Relaxed structures: SnS2

Superlattices of SnS2 and PbS2 were built with (0001) interfaces. Each has n planes of Sn and then n of Pb, and n was varied. Each stands free: its atoms and lattice relaxed, so the two kinds of layer share one in-plane lattice. The two pure crystals are given unstrained, in the same structure.

SnS2 (P63mc), relaxed in vdW-DF-C09 (SIESTA):
{"group": "P6_3mc", "cell": {"a": 3.692, "c": 11.497}, "sites": [["S", "2a", 0, 0, 0.1303], ["S", "2b", "1/3", "2/3", 0.3699], ["Sn", "2b", "1/3", "2/3", 0.9998]]}

SnPbS4 (P3m1), 1 + 1 superlattice, relaxed in r2SCAN+D3(BJ) (VASP):
{"group": "P3m1", "cell": {"a": 3.731, "c": 11.796}, "sites": [["Pb", "1b", "1/3", "2/3", 0.0003], ["S", "1a", 0, 0, 0.1324], ["S", "1a", 0, 0, 0.6215], ["S", "1b", "1/3", "2/3", 0.3778], ["S", "1c", "2/3", "1/3", 0.8683], ["Sn", "1c", "2/3", "1/3", 0.4996]]}

SnPbS4 (P3m1), 1 + 1 superlattice, relaxed in rev-vdW-DF2 (VASP):
{"group": "P3m1", "cell": {"a": 3.764, "c": 11.561}, "sites": [["Pb", "1b", "1/3", "2/3", 0.0006], ["S", "1a", 0, 0, 0.1379], ["S", "1a", 0, 0, 0.6256], ["S", "1b", "1/3", "2/3", 0.373], ["S", "1c", "2/3", "1/3", 0.8639], ["Sn", "1c", "2/3", "1/3", 0.499]]}

SnPbS4 (P3m1), 1 + 1 superlattice, relaxed in r2SCAN+rVV10 (VASP):
{"group": "P3m1", "cell": {"a": 3.733, "c": 11.828}, "sites": [["Pb", "1b", "1/3", "2/3", 0.0002], ["S", "1a", 0, 0, 0.1324], ["S", "1a", 0, 0, 0.6215], ["S", "1b", "1/3", "2/3", 0.3779], ["S", "1c", "2/3", "1/3", 0.8683], ["Sn", "1c", "2/3", "1/3", 0.4996]]}

SnPbS4 (P3m1), 1 + 1 superlattice, relaxed in vdW-DF-C09 (SIESTA):
{"group": "P3m1", "cell": {"a": 3.772, "c": 11.219}, "sites": [["Pb", "1b", "1/3", "2/3", 0.0011], ["S", "1a", 0, 0, 0.144], ["S", "1a", 0, 0, 0.6301], ["S", "1b", "1/3", "2/3", 0.3671], ["S", "1c", "2/3", "1/3", 0.8596], ["Sn", "1c", "2/3", "1/3", 0.4981]]}

SnPbS4 (P3m1), 2 + 2 superlattice, relaxed in r2SCAN+D3(BJ) (VASP):
{"group": "P3m1", "cell": {"a": 3.731, "c": 23.57}, "sites": [["Pb", "1b", "1/3", "2/3", 0.5], ["Pb", "1c", "2/3", "1/3", 0.7502], ["S", "1a", 0, 0, 0.0615], ["S", "1a", 0, 0, 0.3102], ["S", "1a", 0, 0, 0.5663], ["S", "1a", 0, 0, 0.8163], ["S", "1b", "1/3", "2/3", 0.1883], ["S", "1b", "1/3", "2/3", 0.684], ["S", "1c", "2/3", "1/3", 0.434], ["S", "1c", "2/3", "1/3", 0.9396], ["Sn", "1b", "1/3", "2/3", 0.0005], ["Sn", "1c", "2/3", "1/3", 0.2492]]}

SnPbS4 (P3m1), 2 + 2 superlattice, relaxed in rev-vdW-DF2 (VASP):
{"group": "P3m1", "cell": {"a": 3.765, "c": 23.061}, "sites": [["Pb", "1b", "1/3", "2/3", 0.502], ["Pb", "1c", "2/3", "1/3", 0.7486], ["S", "1a", 0, 0, 0.0626], ["S", "1a", 0, 0, 0.3131], ["S", "1a", 0, 0, 0.5715], ["S", "1a", 0, 0, 0.8174], ["S", "1b", "1/3", "2/3", 0.1866], ["S", "1b", "1/3", "2/3", 0.6796], ["S", "1c", "2/3", "1/3", 0.4335], ["S", "1c", "2/3", "1/3", 0.9361], ["Sn", "1b", "1/3", "2/3", 0.9993], ["Sn", "1c", "2/3", "1/3", 0.2497]]}

SnPbS4 (P3m1), 2 + 2 superlattice, relaxed in r2SCAN+rVV10 (VASP):
{"group": "P3m1", "cell": {"a": 3.733, "c": 23.619}, "sites": [["Pb", "1b", "1/3", "2/3", 0.5002], ["Pb", "1c", "2/3", "1/3", 0.7501], ["S", "1a", 0, 0, 0.0612], ["S", "1a", 0, 0, 0.3105], ["S", "1a", 0, 0, 0.5665], ["S", "1a", 0, 0, 0.8162], ["S", "1b", "1/3", "2/3", 0.1885], ["S", "1b", "1/3", "2/3", 0.6838], ["S", "1c", "2/3", "1/3", 0.4341], ["S", "1c", "2/3", "1/3", 0.9393], ["Sn", "1b", "1/3", "2/3", 0.0002], ["Sn", "1c", "2/3", "1/3", 0.2494]]}

SnPbS4 (P3m1), 2 + 2 superlattice, relaxed in vdW-DF-C09 (SIESTA):
{"group": "P3m1", "cell": {"a": 3.775, "c": 22.285}, "sites": [["Pb", "1b", "1/3", "2/3", 0.5037], ["Pb", "1c", "2/3", "1/3", 0.7479], ["S", "1a", 0, 0, 0.064], ["S", "1a", 0, 0, 0.3159], ["S", "1a", 0, 0, 0.5775], ["S", "1a", 0, 0, 0.8198], ["S", "1b", "1/3", "2/3", 0.1838], ["S", "1b", "1/3", "2/3", 0.6757], ["S", "1c", "2/3", "1/3", 0.4325], ["S", "1c", "2/3", "1/3", 0.9319], ["Sn", "1b", "1/3", "2/3", 0.9978], ["Sn", "1c", "2/3", "1/3", 0.2496]]}

PbS2 (P63mc), relaxed in vdW-DF-C09 (SIESTA) (doubtful: it relaxed to a cell whose proportions differ from the given one's by over 8%):
{"group": "P6_3mc", "cell": {"a": 3.898, "c": 10.52}, "sites": [["Pb", "2b", "1/3", "2/3", 0.9985], ["S", "2a", 0, 0, 0.1521], ["S", "2b", "1/3", "2/3", 0.3494]]}
